Computed properties of La2I3Br3 (P-6)

This crystal was modelled from La2Cl3Br3 (P-6; itself made from LaCl3 by substitution) by replacing Cl by I.

VASP relaxed the cell in PBEsol, with PBE PAW potentials (Br, I, La), a 520 eV cutoff, Gaussian smearing of 0.02 eV. That geometry also served for the hybrid HSE06 (PySCF). A copy was also relaxed with the machine-learned potential PET-MAD-S 1.6.

Computing times, on virtual CPUs of a shared server
Method | k-points | One run
PBEsol (VASP) | 4×4×6 | not given
HSE06 (PySCF) | 2×2×3 | 19 min on 1 CPU
PET-MAD-S 1.6 | n/a | under 1 s on 1 CPU
One run is the wall time to compute the 8-atom cell from scratch, at fixed geometry with those k-points, plus any analysis of its bands, orbitals and charges, which differs between methods.

Spin-orbit coupling is left out of the properties listed below, though the crystal holds I. The formation energy's elemental references include the Br2 molecule and the I2 molecule.

Band gap (eV): PBEsol gives 2.60, HSE06 gives 3.70
Formation energy (eV/atom): PBEsol gives −1.985, PET-MAD-S 1.6 gives −2.189
Volume per atom (Å³): PBEsol gives 33.70, PET-MAD-S 1.6 gives 35.32
Bulk modulus (GPa): PBEsol gives 28, PET-MAD-S 1.6 gives 27
Harmonic-mean electron mass (m_e): PBEsol gives 1.772
Harmonic-mean hole mass (m_e): PBEsol gives 0.68
Shear modulus (GPa): PBEsol gives 15, PET-MAD-S 1.6 gives 14
Highest TO phonon at Γ (cm⁻¹): PBEsol gives 145, PET-MAD-S 1.6 gives 148

In PBEsol the gap is direct; the valence edge is mainly I p and Br p; the conduction edge is mainly La f and La d. rSCAN in the program GPAW has no result, as it didn't converge within the allowed steps.

At 0 K, PBEsol finds no imaginary vibration at the zone centre.

The crystal is hexagonal (P-6). Its primitive cell in fractional coordinates:
a, b, c = 8.283, 8.283, 4.538 Å; α, β, γ = 90°, 90°, 120°
I 0.6419 0.7261 0.5
I 0.0842 0.3581 0.5
I 0.2739 0.9158 0.5
Br 0.9124 0.5884 0
Br 0.4116 0.324 0
Br 0.676 0.0876 0
La 0.6667 0.3333 0.5
La 0.3333 0.6667 0